Relaxed structures: CuI

In CuI, every Cu atom was replaced by Li, Ag or Au. Each began in the structure of CuI, and the atoms and the lattice relaxed within its symmetry.

AuI (F-43m), relaxed in PBEsol (VASP):
{"group": "F-43m", "cell": {"a": 6.37}, "sites": [["Au", "4c", 0.25, 0.25, 0.25], ["I", "4a", 0, 0, 0]]}
